Relaxed structures: Nb2CAs

In Nb2CAs, every As atom was replaced by P or Sn. Each began in the structure of Nb2CAs, and the atoms and the lattice relaxed within its symmetry.

Nb2CSn (P63/mmc), held on the lattice of Nb2CAs, relaxed in PBEsol:
{"group": "P6_3/mmc", "cell": {"a": 3.302, "c": 11.89}, "sites": [["C", "2a", 0, 0, 0], ["Nb", "4f", "1/3", "2/3", 0.0854], ["Sn", "2d", "1/3", "2/3", 0.75]]}

Nb2CSn (P63/mmc), held on the lattice of Nb2CAs, relaxed in r2SCAN:
{"group": "P6_3/mmc", "cell": {"a": 3.345, "c": 11.87}, "sites": [["C", "2a", 0, 0, 0], ["Nb", "4f", "1/3", "2/3", 0.0852], ["Sn", "2d", "1/3", "2/3", 0.75]]}
